Relaxed structures: Ag

Biaxial strain was applied to pure Ag in the (111) plane. Positive strain is tensile. The atoms and the rest of the lattice relaxed, so that the only stress is the imposed one.

Ag (Fm-3m), -1.5% biaxial strain in the (111) plane, relaxed in r2SCAN (our DFT code):
{"group": "R-3m", "cell": {"a": 2.859, "c": 7.195}, "sites": [["Ag", "3a", 0, 0, 0]]}

Ag (Fm-3m), -1.5% biaxial strain in the (111) plane, relaxed in PBEsol (our DFT code):
{"group": "R-3m", "cell": {"a": 2.824, "c": 7.107}, "sites": [["Ag", "3a", 0, 0, 0]]}

Ag (Fm-3m), -1.5% biaxial strain in the (111) plane, relaxed in optB86b-vdW (VASP):
{"group": "R-3m", "cell": {"a": 2.849, "c": 7.168}, "sites": [["Ag", "3a", 0, 0, 0]]}

Ag (Fm-3m), -1.5% biaxial strain in the (111) plane, relaxed in LAK (VASP):
{"group": "R-3m", "cell": {"a": 2.966, "c": 7.465}, "sites": [["Ag", "3a", 0, 0, 0]]}

Ag (Fm-3m), -1.5% biaxial strain in the (111) plane, relaxed in optB88-vdW (SIESTA):
{"group": "R-3m", "cell": {"a": 2.886, "c": 7.265}, "sites": [["Ag", "3a", 0, 0, 0]]}

Ag (Fm-3m), +1.5% biaxial strain in the (111) plane, relaxed in r2SCAN (our DFT code):
{"group": "R-3m", "cell": {"a": 2.946, "c": 7.018}, "sites": [["Ag", "3a", 0, 0, 0]]}

Ag (Fm-3m), +1.5% biaxial strain in the (111) plane, relaxed in PBEsol (our DFT code):
{"group": "R-3m", "cell": {"a": 2.91, "c": 6.933}, "sites": [["Ag", "3a", 0, 0, 0]]}

Ag (Fm-3m), +1.5% biaxial strain in the (111) plane, relaxed in optB86b-vdW (VASP):
{"group": "R-3m", "cell": {"a": 2.936, "c": 6.996}, "sites": [["Ag", "3a", 0, 0, 0]]}

Ag (Fm-3m), +1.5% biaxial strain in the (111) plane, relaxed in LAK (VASP):
{"group": "R-3m", "cell": {"a": 3.056, "c": 7.288}, "sites": [["Ag", "3a", 0, 0, 0]]}

Ag (Fm-3m), +1.5% biaxial strain in the (111) plane, relaxed in optB88-vdW (SIESTA):
{"group": "R-3m", "cell": {"a": 2.974, "c": 7.09}, "sites": [["Ag", "3a", 0, 0, 0]]}

Ag (Fm-3m), +3% biaxial strain in the (111) plane, relaxed in r2SCAN (our DFT code):
{"group": "R-3m", "cell": {"a": 2.989, "c": 6.926}, "sites": [["Ag", "3a", 0, 0, 0]]}

Ag (Fm-3m), +3% biaxial strain in the (111) plane, relaxed in PBEsol (our DFT code):
{"group": "R-3m", "cell": {"a": 2.953, "c": 6.85}, "sites": [["Ag", "3a", 0, 0, 0]]}

Ag (Fm-3m), +3% biaxial strain in the (111) plane, relaxed in optB86b-vdW (VASP):
{"group": "R-3m", "cell": {"a": 2.979, "c": 6.911}, "sites": [["Ag", "3a", 0, 0, 0]]}

Ag (Fm-3m), +3% biaxial strain in the (111) plane, relaxed in LAK (VASP):
{"group": "R-3m", "cell": {"a": 3.101, "c": 7.207}, "sites": [["Ag", "3a", 0, 0, 0]]}

Ag (Fm-3m), +3% biaxial strain in the (111) plane, relaxed in optB88-vdW (SIESTA):
{"group": "R-3m", "cell": {"a": 3.018, "c": 7.012}, "sites": [["Ag", "3a", 0, 0, 0]]}

Ag (Fm-3m), +3% biaxial strain in the (111) plane, other dimensions held, relaxed in r2SCAN (our DFT code):
{"group": "R-3m", "cell": {"a": 2.989, "c": 7.109}, "sites": [["Ag", "3a", 0, 0, 0]]}

Ag (Fm-3m), +3% biaxial strain in the (111) plane, other dimensions held, relaxed in optB86b-vdW (VASP):
{"group": "R-3m", "cell": {"a": 2.979, "c": 7.085}, "sites": [["Ag", "3a", 0, 0, 0]]}

Ag (Fm-3m), +3% biaxial strain in the (111) plane, other dimensions held, relaxed in LAK (VASP):
{"group": "R-3m", "cell": {"a": 3.101, "c": 7.376}, "sites": [["Ag", "3a", 0, 0, 0]]}

Ag (Fm-3m), +3% biaxial strain in the (111) plane, other dimensions held, relaxed in optB88-vdW (SIESTA):
{"group": "R-3m", "cell": {"a": 3.018, "c": 7.178}, "sites": [["Ag", "3a", 0, 0, 0]]}
